Relaxed structures: Mg2ScBiO6

In Mg2ScBiO6, one Bi atom in 4 was replaced by Sn or Sb. All runs used one cell of 40 atoms, in which the atoms and the lattice relaxed.

Mg2ScBiO6 (R3), relaxed in r2SCAN+D3(BJ):
{"group": "R3", "cell": {"a": 5.277, "c": 14.179}, "sites": [["Bi", "3a", 0, 0, 0], ["Mg", "3a", 0, 0, 0.2929], ["Mg", "3a", 0, 0, 0.7924], ["O", "9b", 0.002, 0.3012, 0.3977], ["O", "9b", 0.0034, 0.701, 0.898], ["Sc", "3a", 0, 0, 0.5044]]}

Mg2ScBiO6 (R3), relaxed in LC-ωPBE:
{"group": "R3", "cell": {"a": 5.265, "c": 14.165}, "sites": [["Bi", "3a", 0, 0, 0.9986], ["Mg", "3a", 0, 0, 0.2922], ["Mg", "3a", 0, 0, 0.791], ["O", "9b", 0.0335, 0.3594, 0.0645], ["O", "9b", 0.0355, 0.668, 0.5661], ["Sc", "3a", 0, 0, 0.5032]]}

Sn substituting for Bi in Mg2ScBiO6 (R3), 1 in 4, spin-polarized, relaxed in r2SCAN:
{"group": "R3", "cell": {"a": 10.563, "c": 14.22}, "sites": [["Bi", "9b", 0.0009, 0.5005, 0.0006], ["Mg", "3a", 0, 0, 0.2049], ["Mg", "3a", 0, 0, 0.7071], ["Mg", "9b", 0.0046, 0.5019, 0.7066], ["Mg", "9b", 0.167, 0.8312, 0.5424], ["O", "9b", 0.0008, 0.8499, 0.6026], ["O", "9b", 0.0009, 0.3503, 0.6026], ["O", "9b", 0.0027, 0.6517, 0.1019], ["O", "9b", 0.0141, 0.1836, 0.4353], ["O", "9b", 0.0175, 0.8367, 0.9358], ["O", "9b", 0.1504, 0.0034, 0.1005], ["O", "9b", 0.1678, 0.6826, 0.9349], ["O", "9b", 0.1683, 0.4842, 0.4353], ["Sc", "3a", 0, 0, 0.4957], ["Sc", "9b", 0.0013, 0.5019, 0.4968], ["Sn", "3a", 0, 0, 0.9992]]}

Sn substituting for Bi in Mg2ScBiO6 (R3), 1 in 4, spin-polarized, relaxed in PBEsol:
{"group": "R3", "cell": {"a": 10.574, "c": 14.199}, "sites": [["Bi", "9b", 0.001, 0.5006, 0.0002], ["Mg", "3a", 0, 0, 0.2047], ["Mg", "3a", 0, 0, 0.7076], ["Mg", "9b", 0.0049, 0.5019, 0.707], ["Mg", "9b", 0.167, 0.8309, 0.5427], ["O", "9b", 0.001, 0.8509, 0.6023], ["O", "9b", 0.001, 0.3512, 0.6023], ["O", "9b", 0.0022, 0.6517, 0.1023], ["O", "9b", 0.0142, 0.1831, 0.4357], ["O", "9b", 0.0187, 0.8371, 0.9352], ["O", "9b", 0.1511, 0.0042, 0.1008], ["O", "9b", 0.1677, 0.484, 0.4356], ["O", "9b", 0.1681, 0.6839, 0.9347], ["Sc", "3a", 0, 0, 0.4955], ["Sc", "9b", 0.001, 0.5016, 0.4965], ["Sn", "3a", 0, 0, 0.999]]}

Sn substituting for Bi in Mg2ScBiO6 (R3), 1 in 4, spin-polarized, relaxed in r2SCAN+D3(BJ):
{"group": "R3", "cell": {"a": 10.529, "c": 14.159}, "sites": [["Bi", "9b", 0.0008, 0.5005, 0.0004], ["Mg", "3a", 0, 0, 0.2048], ["Mg", "3a", 0, 0, 0.7071], ["Mg", "9b", 0.0045, 0.5019, 0.7065], ["Mg", "9b", 0.167, 0.8312, 0.5423], ["O", "9b", 0.0013, 0.8502, 0.6026], ["O", "9b", 0.0014, 0.3505, 0.6026], ["O", "9b", 0.0032, 0.652, 0.1021], ["O", "9b", 0.0138, 0.1838, 0.4354], ["O", "9b", 0.0173, 0.8362, 0.9358], ["O", "9b", 0.1502, 0.0029, 0.1007], ["O", "9b", 0.1683, 0.6829, 0.935], ["O", "9b", 0.1687, 0.4845, 0.4354], ["Sc", "3a", 0, 0, 0.4955], ["Sc", "9b", 0.0013, 0.5019, 0.4966], ["Sn", "3a", 0, 0, 0.999]]}

Sb substituting for Bi in Mg2ScBiO6 (R3), 1 in 4, relaxed in r2SCAN:
{"group": "R3", "cell": {"a": 10.543, "c": 14.193}, "sites": [["Bi", "9b", 0.0004, 0.5006, 0.0007], ["Mg", "3a", 0, 0, 0.2071], ["Mg", "3a", 0, 0, 0.7076], ["Mg", "9b", 0.0036, 0.5013, 0.7067], ["Mg", "9b", 0.1682, 0.8309, 0.5426], ["O", "9b", 0.0016, 0.6517, 0.1028], ["O", "9b", 0.0022, 0.85, 0.6028], ["O", "9b", 0.0144, 0.1836, 0.4351], ["O", "9b", 0.0167, 0.8439, 0.9371], ["O", "9b", 0.0168, 0.3341, 0.9347], ["O", "9b", 0.148, 0.0035, 0.0977], ["O", "9b", 0.1668, 0.6845, 0.9351], ["O", "9b", 0.168, 0.484, 0.435], ["Sb", "3a", 0, 0, 0.0033], ["Sc", "3a", 0, 0, 0.4961], ["Sc", "9b", 0.0004, 0.4996, 0.4958]]}

Sb substituting for Bi in Mg2ScBiO6 (R3), 1 in 4, relaxed in PBEsol:
{"group": "R3", "cell": {"a": 10.556, "c": 14.174}, "sites": [["Bi", "9b", 0.0004, 0.5006, 0.0003], ["Mg", "3a", 0, 0, 0.2073], ["Mg", "3a", 0, 0, 0.708], ["Mg", "9b", 0.0035, 0.5013, 0.707], ["Mg", "9b", 0.1681, 0.831, 0.5428], ["O", "9b", 0.001, 0.6516, 0.1031], ["O", "9b", 0.0023, 0.851, 0.6026], ["O", "9b", 0.0146, 0.1832, 0.4355], ["O", "9b", 0.0176, 0.8438, 0.9366], ["O", "9b", 0.0178, 0.334, 0.9345], ["O", "9b", 0.1486, 0.0043, 0.098], ["O", "9b", 0.167, 0.6856, 0.9349], ["O", "9b", 0.1673, 0.4838, 0.4354], ["Sb", "3a", 0, 0, 0.0028], ["Sc", "3a", 0, 0, 0.4959], ["Sc", "9b", 0.0004, 0.4996, 0.4956]]}

Sb substituting for Bi in Mg2ScBiO6 (R3), 1 in 4, relaxed in r2SCAN+D3(BJ):
{"group": "R3", "cell": {"a": 10.509, "c": 14.133}, "sites": [["Bi", "9b", 0.0004, 0.5006, 0.0005], ["Mg", "3a", 0, 0, 0.207], ["Mg", "3a", 0, 0, 0.7076], ["Mg", "9b", 0.0036, 0.5013, 0.7066], ["Mg", "9b", 0.1681, 0.8309, 0.5425], ["O", "9b", 0.0021, 0.652, 0.1029], ["O", "9b", 0.0027, 0.8503, 0.6029], ["O", "9b", 0.0142, 0.1839, 0.4353], ["O", "9b", 0.0165, 0.8435, 0.937], ["O", "9b", 0.0166, 0.3337, 0.9348], ["O", "9b", 0.1479, 0.0032, 0.0979], ["O", "9b", 0.1673, 0.6848, 0.9352], ["O", "9b", 0.1685, 0.4843, 0.4351], ["Sb", "3a", 0, 0, 0.0032], ["Sc", "3a", 0, 0, 0.4959], ["Sc", "9b", 0.0005, 0.4997, 0.4957]]}

Sb substituting for Bi in Mg2ScBiO6 (R3), 1 in 4, relaxed in LC-ωPBE:
{"group": "R3", "cell": {"a": 10.493, "c": 14.121}, "sites": [["Bi", "9b", 0.0004, 0.5005, 0.0017], ["Mg", "3a", 0, 0, 0.2081], ["Mg", "3a", 0, 0, 0.7083], ["Mg", "9b", 0.0034, 0.5012, 0.7075], ["Mg", "9b", 0.1681, 0.8314, 0.5438], ["O", "9b", 0.0165, 0.1837, 0.4337], ["O", "9b", 0.0172, 0.6836, 0.4347], ["O", "9b", 0.0172, 0.8459, 0.937], ["O", "9b", 0.0172, 0.3382, 0.9347], ["O", "9b", 0.1481, 0.0048, 0.0971], ["O", "9b", 0.1537, 0.1515, 0.6027], ["O", "9b", 0.1627, 0.6806, 0.935], ["O", "9b", 0.166, 0.4821, 0.4338], ["Sb", "3a", 0, 0, 0.0039], ["Sc", "3a", 0, 0, 0.497], ["Sc", "9b", 0.0006, 0.4999, 0.4969]]}
